Trigonal Ni3In2Sn from first principles

Ni3In2Sn was modelled from IrSn (P63/mmc) by replacing Ir by Ni, then replacing 66.7% of the Sn by In in an ordered pattern.

The geometry is from r2SCAN (500 eV cutoff) under symmetry constraints. Values from the hybrid HSE06 and PBEsol follow a separate relaxation.

Computing times, on virtual CPUs of a shared AMD EPYC server
Method | k-points | One run
r2SCAN | 6×6×6 | 1.9 min on 1 CPU
PBEsol | 6×6×6 | 66 s on 1 CPU
r2SCAN+rVV10 | 6×6×6 | 90 s on 1 CPU
HSE06 | 6×6×6 | 2.7 min on 12 CPUs
One run is the wall time to compute the 12-atom cell from scratch, at fixed geometry with those k-points, plus any analysis of its bands, orbitals and charges, which differs between methods.

The properties listed below are for a state with no moment on Ni. HSE06 tends to make a metal's bands too wide and its moments too large, so a GGA is often nearer to measurement. The density of states is a broadened average over interpolated bands, and can be 20% or more from the value at the Fermi level itself.

Property | r2SCAN | HSE06 | PBEsol
Formation energy (eV/atom) | −0.106 | −0.140 | −0.134
Volume per atom (Å³) | 17.19 | 17.19 | 16.93
Bulk modulus (GPa) | n/a | n/a | 116
Density of states within 0.4 eV of E_F (states/eV per atom) | 0.48 | 0.37 | 0.51
Shear modulus (GPa) | n/a | n/a | 35
Debye temperature from elasticity (K) | n/a | n/a | 264

It has no band gap in r2SCAN. It has none in HSE06 either.

At 0 K, r2SCAN finds no imaginary vibration at the zone centre, though HSE06 finds almost no stiffness against one strain.

The crystal is trigonal (R32). Its primitive cell in POSCAR format:
Ni3In2Sn
1.0
3.9669 0 5.0456
-1.9835 3.4355 5.0456
-1.9835 -3.4355 5.0456
In Sn Ni
4 2 6
Direct
0.0833 0.4126 0.7541
0.4207 0.75 0.0793
0.7459 0.0874 0.4167
0.5833 0.25 0.9167
0.9163 0.583 0.2496
0.2504 0.917 0.5837
0.0035 0.9932 0.0008
0.3266 0.3342 0.3369
0.6675 0.6702 0.6599
0.1631 0.1658 0.1734
0.4992 0.5068 0.4965
0.8401 0.8298 0.8325